Relaxed structures: CsRbOsO4

The Rb and Cs atoms of CsRbOsO4 were arranged in different patterns on the sites that they share. All patterns used one cell of 21 atoms with 6 of these sites, and the atoms and the lattice relaxed.

CsRbOsO4 (I-4), I-4 order with 100% unlike pairs, relaxed in HSE06 (VASP):
{"group": "I-4", "cell": {"a": 6.751, "c": 8.553}, "sites": [["Cs", "2a", 0, 0, 0], ["O", "8g", 0.1616, 0.6892, 0.3183], ["Os", "2c", 0, 0.5, 0.25], ["Rb", "2b", 0, 0, 0.5]]}

CsRbOsO4 (I-4), I-4 order with 100% unlike pairs, relaxed in PBEsol (Quantum ESPRESSO):
{"group": "I-4", "cell": {"a": 6.619, "c": 8.376}, "sites": [["Cs", "2a", 0, 0, 0], ["O", "8g", 0.1687, 0.6934, 0.3135], ["Os", "2c", 0, 0.5, 0.25], ["Rb", "2b", 0, 0, 0.5]]}

CsRbOsO4 (I-4), I-4 order with 100% unlike pairs, relaxed in r2SCAN (VASP):
{"group": "I-4", "cell": {"a": 6.712, "c": 8.343}, "sites": [["Cs", "2a", 0, 0, 0], ["O", "8g", 0.1661, 0.3077, 0.3135], ["Os", "2c", 0, 0.5, 0.25], ["Rb", "2b", 0, 0, 0.5]]}

CsRbOsO4 (I-4), I-4 order with 78% unlike pairs, unstable to distortion according to a learned potential, relaxed in HSE06 (VASP):
{"group": "I-4", "cell": {"a": 6.742, "c": 25.755}, "sites": [["Cs", "2d", 0, 0.5, 0.75], ["Cs", "4f", 0, 0.5, 0.572], ["O", "8g", 0.1354, 0.7919, 0.0234], ["O", "8g", 0.1624, 0.1893, 0.3108], ["O", "8g", 0.1636, 0.1878, 0.644], ["Os", "2a", 0, 0, 0], ["Os", "4e", 0, 0, 0.3334], ["Rb", "2c", 0, 0.5, 0.25], ["Rb", "4f", 0, 0.5, 0.0959]]}

CsRbOsO4 (I-4), I-4 order with 78% unlike pairs, unstable to distortion according to a learned potential, relaxed in PBEsol (Quantum ESPRESSO):
{"group": "I-4", "cell": {"a": 6.613, "c": 25.235}, "sites": [["Cs", "2d", 0, 0.5, 0.75], ["Cs", "4f", 0, 0.5, 0.5734], ["O", "8g", 0.1457, 0.7895, 0.0218], ["O", "8g", 0.1697, 0.1931, 0.3122], ["O", "8g", 0.1708, 0.1917, 0.6457], ["Os", "2a", 0, 0, 0], ["Os", "4e", 0, 0, 0.3332], ["Rb", "2c", 0, 0.5, 0.25], ["Rb", "4f", 0, 0.5, 0.0947]]}

CsRbOsO4 (I-4), I-4 order with 78% unlike pairs, unstable to distortion according to a learned potential, relaxed in r2SCAN (VASP):
{"group": "I-4", "cell": {"a": 6.705, "c": 25.18}, "sites": [["Cs", "2d", 0, 0.5, 0.75], ["Cs", "4f", 0, 0.5, 0.5738], ["O", "8g", 0.1435, 0.7916, 0.0222], ["O", "8g", 0.1683, 0.191, 0.3121], ["O", "8g", 0.1698, 0.1892, 0.6459], ["Os", "2a", 0, 0, 0], ["Os", "4e", 0, 0, 0.3331], ["Rb", "2c", 0, 0.5, 0.25], ["Rb", "4f", 0, 0.5, 0.095]]}

CsRbOsO4 (I-4), I-4 order with 78% unlike pairs, unstable to distortion according to a learned potential, relaxed in TM (VASP):
{"group": "I-4", "cell": {"a": 6.666, "c": 24.573}, "sites": [["Cs", "2d", 0, 0.5, 0.75], ["Cs", "4f", 0, 0.5, 0.5752], ["O", "8g", 0.1522, 0.792, 0.0215], ["O", "8g", 0.1739, 0.1927, 0.313], ["O", "8g", 0.1756, 0.1909, 0.6472], ["Os", "2a", 0, 0, 0], ["Os", "4e", 0, 0, 0.3329], ["Rb", "2c", 0, 0.5, 0.25], ["Rb", "4f", 0, 0.5, 0.0942]]}

CsRbOsO4 (C2), unstable to distortion according to a learned potential, relaxed in PBEsol (Quantum ESPRESSO):
{"group": "C2", "cell": {"a": 9.335, "b": 25.221, "c": 6.572, "beta": 134.69}, "sites": [["Cs", "2b", 0, 0.1429, 0.5], ["Cs", "2b", 0, 0.3252, 0.5], ["Cs", "2b", 0, 0.6618, 0.5], ["O", "4c", 0.1603, 0.586, 0.9586], ["O", "4c", 0.1613, 0.886, 0.362], ["O", "4c", 0.1666, 0.2185, 0.3623], ["O", "4c", 0.1942, 0.2608, 0.0255], ["O", "4c", 0.1984, 0.9285, 0.0355], ["O", "4c", 0.1994, 0.5436, 0.3609], ["Os", "2a", 0, 0.2397, 0], ["Os", "2a", 0, 0.5648, 0], ["Os", "2a", 0, 0.9072, 0], ["Rb", "2b", 0, 0.4963, 0.5], ["Rb", "2b", 0, 0.8209, 0.5], ["Rb", "2b", 0, 0.9759, 0.5]]}

CsRbOsO4 (C2), unstable to distortion according to a learned potential, relaxed in r2SCAN (VASP):
{"group": "C2", "cell": {"a": 9.457, "b": 25.136, "c": 6.66, "beta": 134.68}, "sites": [["Cs", "2a", 0, 0.1691, 0], ["Cs", "2a", 0, 0.3511, 0], ["Cs", "2a", 0, 0.6863, 0], ["O", "4c", 0.1603, 0.9121, 0.8586], ["O", "4c", 0.1614, 0.6104, 0.4636], ["O", "4c", 0.1659, 0.2448, 0.8592], ["O", "4c", 0.1919, 0.287, 0.5243], ["O", "4c", 0.1955, 0.568, 0.858], ["O", "4c", 0.1959, 0.9546, 0.5335], ["Os", "2b", 0, 0.2659, 0.5], ["Os", "2b", 0, 0.5892, 0.5], ["Os", "2b", 0, 0.9333, 0.5], ["Rb", "2a", 0, 0.002, 0], ["Rb", "2a", 0, 0.521, 0], ["Rb", "2a", 0, 0.8469, 0]]}

CsRbOsO4 (C2), unstable to distortion according to a learned potential, relaxed in TM (VASP):
{"group": "C2", "cell": {"a": 9.391, "b": 24.515, "c": 6.625, "beta": 134.68}, "sites": [["Cs", "2a", 0, 0.171, 0], ["Cs", "2a", 0, 0.3509, 0], ["Cs", "2a", 0, 0.6846, 0], ["O", "4c", 0.1674, 0.9128, 0.8658], ["O", "4c", 0.1699, 0.6094, 0.4725], ["O", "4c", 0.1729, 0.2462, 0.8668], ["O", "4c", 0.1931, 0.2861, 0.5187], ["O", "4c", 0.1953, 0.569, 0.8657], ["O", "4c", 0.1966, 0.9536, 0.5268], ["Os", "2b", 0, 0.2661, 0.5], ["Os", "2b", 0, 0.5892, 0.5], ["Os", "2b", 0, 0.9332, 0.5], ["Rb", "2a", 0, 0.0036, 0], ["Rb", "2a", 0, 0.5191, 0], ["Rb", "2a", 0, 0.8468, 0]]}
